Relaxed structures: Pb2ZrHfO6

A uniaxial stress strained Pb2ZrHfO6 along [0001]. Positive strain is tensile. The atoms and the rest of the lattice relaxed, so that the only stress is the imposed one.

Pb2ZrHfO6 (R3m), relaxed in LDA (SIESTA):
{"group": "R3m", "cell": {"a": 5.8, "c": 14.404}, "sites": [["Hf", "3a", 0, 0, 0.5108], ["O", "9b", 0.1737, 0.3473, 0.5799], ["O", "9b", 0.1752, 0.3505, 0.0809], ["Pb", "3a", 0, 0, 0.2814], ["Pb", "3a", 0, 0, 0.7819], ["Zr", "3a", 0, 0, 0.0113]]}

Pb2ZrHfO6 (R3m), -0.8% uniaxial strain along [0001], relaxed in r2SCAN (VASP) (doubtful):
{"group": "R3m", "cell": {"a": 5.879, "c": 14.459}, "sites": [["Hf", "3a", 0, 0, 0.4889], ["O", "9b", 0.0144, 0.5072, 0.755], ["O", "9b", 0.0182, 0.5091, 0.2539], ["Pb", "3a", 0, 0, 0.2139], ["Pb", "3a", 0, 0, 0.7146], ["Zr", "3a", 0, 0, 0.9881]]}

Pb2ZrHfO6 (R3m), -0.8% uniaxial strain along [0001], relaxed in PBE (VASP):
{"group": "R3m", "cell": {"a": 5.917, "c": 14.609}, "sites": [["Hf", "3a", 0, 0, 0.5107], ["O", "9b", 0.1734, 0.3467, 0.5785], ["O", "9b", 0.1749, 0.3498, 0.0794], ["Pb", "3a", 0, 0, 0.2854], ["Pb", "3a", 0, 0, 0.7863], ["Zr", "3a", 0, 0, 0.0115]]}

Pb2ZrHfO6 (R3m), -0.8% uniaxial strain along [0001], relaxed in LDA (SIESTA):
{"group": "R3m", "cell": {"a": 5.813, "c": 14.29}, "sites": [["Hf", "3a", 0, 0, 0.4888], ["O", "9b", 0.0142, 0.5071, 0.7533], ["O", "9b", 0.0174, 0.5087, 0.2523], ["Pb", "3a", 0, 0, 0.2189], ["Pb", "3a", 0, 0, 0.7194], ["Zr", "3a", 0, 0, 0.9883]]}

Pb2ZrHfO6 (R3m), +0.8% uniaxial strain along [0001], relaxed in r2SCAN (VASP) (doubtful):
{"group": "R3m", "cell": {"a": 5.856, "c": 14.692}, "sites": [["Hf", "3a", 0, 0, 0.4896], ["O", "9b", 0.0138, 0.5069, 0.7553], ["O", "9b", 0.0174, 0.5087, 0.2542], ["Pb", "3a", 0, 0, 0.2124], ["Pb", "3a", 0, 0, 0.7131], ["Zr", "3a", 0, 0, 0.9887]]}

Pb2ZrHfO6 (R3m), +0.8% uniaxial strain along [0001], relaxed in PBE (VASP):
{"group": "R3m", "cell": {"a": 5.896, "c": 14.844}, "sites": [["Hf", "3a", 0, 0, 0.4899], ["O", "9b", 0.0128, 0.5064, 0.7552], ["O", "9b", 0.0157, 0.5079, 0.2542], ["Pb", "3a", 0, 0, 0.2121], ["Pb", "3a", 0, 0, 0.713], ["Zr", "3a", 0, 0, 0.9889]]}

Pb2ZrHfO6 (R3m), +0.8% uniaxial strain along [0001], relaxed in LDA (SIESTA):
{"group": "R3m", "cell": {"a": 5.788, "c": 14.521}, "sites": [["Hf", "3a", 0, 0, 0.4895], ["O", "9b", 0.0138, 0.5069, 0.7536], ["O", "9b", 0.0168, 0.5084, 0.2526], ["Pb", "3a", 0, 0, 0.2172], ["Pb", "3a", 0, 0, 0.7178], ["Zr", "3a", 0, 0, 0.989]]}

Pb2ZrHfO6 (R3m), +1.6% uniaxial strain along [0001], relaxed in r2SCAN (VASP) (doubtful):
{"group": "R3m", "cell": {"a": 5.846, "c": 14.809}, "sites": [["Hf", "3a", 0, 0, 0.5102], ["O", "9b", 0.1734, 0.3468, 0.5778], ["O", "9b", 0.1752, 0.3504, 0.079], ["Pb", "3a", 0, 0, 0.2876], ["Pb", "3a", 0, 0, 0.7884], ["Zr", "3a", 0, 0, 0.0111]]}

Pb2ZrHfO6 (R3m), +1.6% uniaxial strain along [0001], relaxed in PBE (VASP):
{"group": "R3m", "cell": {"a": 5.885, "c": 14.962}, "sites": [["Hf", "3a", 0, 0, 0.4901], ["O", "9b", 0.0125, 0.5062, 0.7554], ["O", "9b", 0.0154, 0.5077, 0.2544], ["Pb", "3a", 0, 0, 0.2112], ["Pb", "3a", 0, 0, 0.7122], ["Zr", "3a", 0, 0, 0.9892]]}

Pb2ZrHfO6 (R3m), +1.6% uniaxial strain along [0001], relaxed in LDA (SIESTA):
{"group": "R3m", "cell": {"a": 5.776, "c": 14.636}, "sites": [["Hf", "3a", 0, 0, 0.5102], ["O", "9b", 0.1734, 0.3469, 0.5795], ["O", "9b", 0.1749, 0.3499, 0.0806], ["Pb", "3a", 0, 0, 0.283], ["Pb", "3a", 0, 0, 0.7836], ["Zr", "3a", 0, 0, 0.0107]]}

Pb2ZrHfO6 (R3m), +1.6% uniaxial strain along [0001], other dimensions held, relaxed in r2SCAN (VASP) (doubtful):
{"group": "R3m", "cell": {"a": 5.867, "c": 14.809}, "sites": [["Hf", "3a", 0, 0, 0.5103], ["O", "9b", 0.1733, 0.3467, 0.5776], ["O", "9b", 0.1752, 0.3504, 0.0789], ["Pb", "3a", 0, 0, 0.288], ["Pb", "3a", 0, 0, 0.7888], ["Zr", "3a", 0, 0, 0.0112]]}

Pb2ZrHfO6 (R3m), +1.6% uniaxial strain along [0001], other dimensions held, relaxed in PBE (VASP):
{"group": "R3m", "cell": {"a": 5.906, "c": 14.962}, "sites": [["Hf", "3a", 0, 0, 0.51], ["O", "9b", 0.1728, 0.3457, 0.5777], ["O", "9b", 0.1743, 0.3486, 0.0787], ["Pb", "3a", 0, 0, 0.2882], ["Pb", "3a", 0, 0, 0.7892], ["Zr", "3a", 0, 0, 0.011]]}

Pb2ZrHfO6 (R3m), +1.6% uniaxial strain along [0001], other dimensions held, relaxed in LDA (SIESTA):
{"group": "R3m", "cell": {"a": 5.801, "c": 14.636}, "sites": [["Hf", "3a", 0, 0, 0.5102], ["O", "9b", 0.1734, 0.3468, 0.5794], ["O", "9b", 0.1749, 0.3498, 0.0804], ["Pb", "3a", 0, 0, 0.2835], ["Pb", "3a", 0, 0, 0.784], ["Zr", "3a", 0, 0, 0.0107]]}
